Computed properties of RhCo2Pt (C2/m)

This crystal was derived from RuCo2Pt (C2/m; itself made from IrCo by substitution) by replacing Ru by Rh.

Method
Structure relaxed by PBEsol in the program VASP. Relaxed separately: the machine-learned potential PET-OMat-S and r2SCAN (VASP).

Computing times, on virtual CPUs of a shared server
Method | k-points | One run
PBEsol (VASP) | 14×14×8 | 2.6 min on 6 CPUs
r2SCAN (VASP) | 14×14×8 | 11 min on 16 CPUs
PET-OMat-S | n/a | under 1 s on 1 CPU
One run is the wall time to compute the 4-atom cell from scratch, at fixed geometry with those k-points, plus any analysis of its bands, orbitals and charges, which differs between methods.

The density of states is a broadened average over interpolated bands, and can be 20% or more from the value at the Fermi level itself. The Fermi velocity is from interpolated bands, which at times puts it 10 to 20% too low. Bulk RhCo2Pt was computed with parallel spins. At its relaxed geometry under PBEsol, one antiparallel start ends about 120 meV per magnetic atom higher, and no other order was tried.

Structure
{"space_group": "C2/m (No. 12)", "abc_angstrom": [8.548, 2.637, 4.568], "angles": [90, 100.28, 90], "sites": [["Co", "4i", 0.2509, 0, 0.2591], ["Rh", "2c", 0, 0, 0.5], ["Pt", "2b", 0, 0.5, 0]]}

Properties
Property | PBEsol | PET-OMat-S | r2SCAN
Formation energy (eV/atom) | 0.020 | 0.002 | n/a
Spin moment per atom (μB) | 1.12 | n/a | 1.26
Volume per atom (Å³) | 12.66 | 13.20 | 13.07
Bulk modulus (GPa) | n/a | 150 | n/a
Density of states at E_F (states/eV per atom) | 1.20 | n/a | 0.87
Mean Fermi velocity (10⁵ m/s) | 3.3 | n/a | 4.1

It has no band gap in PBEsol, and the states at the Fermi level are mainly Co d and Rh d.

Stability
At 0 K, PET-OMat-S finds no imaginary vibration in a supercell of 32 atoms.